Relaxed structures: W5Mo2

Biaxial strain was applied to W5Mo2 in the (001) plane. Positive strain is tensile. Indices refer to the conventional cell of the ordered crystal (Fmmm). On the cubic axes of the simpler crystal in which Mo and W aren't told apart, (001) is of the type {110}. The atoms and the rest of the lattice relaxed, so that the only stress is the imposed one.

W5Mo2 (Fmmm), relaxed in PBE (VASP):
{"group": "Fmmm", "cell": {"a": 3.178, "b": 4.493, "c": 31.503}, "sites": [["Mo", "8i", 0, 0, 0.4288], ["W", "4a", 0, 0, 0], ["W", "8i", 0, 0, 0.1426], ["W", "8i", 0, 0, 0.2859]]}

W5Mo2 (Fmmm), -3% biaxial strain in the (001) plane, relaxed in PBE (VASP):
{"group": "Fmmm", "cell": {"a": 3.083, "b": 4.359, "c": 32.279}, "sites": [["Mo", "8i", 0, 0, 0.4287], ["W", "4a", 0, 0, 0], ["W", "8i", 0, 0, 0.1426], ["W", "8i", 0, 0, 0.2859]]}

W5Mo2 (Fmmm), -1.5% biaxial strain in the (001) plane, relaxed in PBE (VASP):
{"group": "Fmmm", "cell": {"a": 3.131, "b": 4.426, "c": 31.885}, "sites": [["Mo", "8i", 0, 0, 0.4288], ["W", "4a", 0, 0, 0], ["W", "8i", 0, 0, 0.1426], ["W", "8i", 0, 0, 0.2859]]}

W5Mo2 (Fmmm), +1.5% biaxial strain in the (001) plane, relaxed in PBE (VASP):
{"group": "Fmmm", "cell": {"a": 3.226, "b": 4.561, "c": 31.115}, "sites": [["Mo", "8i", 0, 0, 0.4288], ["W", "4a", 0, 0, 0], ["W", "8i", 0, 0, 0.1425], ["W", "8i", 0, 0, 0.2859]]}

W5Mo2 (Fmmm), +3% biaxial strain in the (001) plane, relaxed in PBE (VASP):
{"group": "Fmmm", "cell": {"a": 3.274, "b": 4.628, "c": 30.721}, "sites": [["Mo", "8i", 0, 0, 0.4288], ["W", "4a", 0, 0, 0], ["W", "8i", 0, 0, 0.1425], ["W", "8i", 0, 0, 0.2859]]}

W5Mo2 (Fmmm), +3% biaxial strain in the (001) plane, other dimensions held, relaxed in PBE (VASP):
{"group": "Fmmm", "cell": {"a": 3.274, "b": 4.628, "c": 31.503}, "sites": [["Mo", "8i", 0, 0, 0.4288], ["W", "4a", 0, 0, 0], ["W", "8i", 0, 0, 0.1427], ["W", "8i", 0, 0, 0.2859]]}
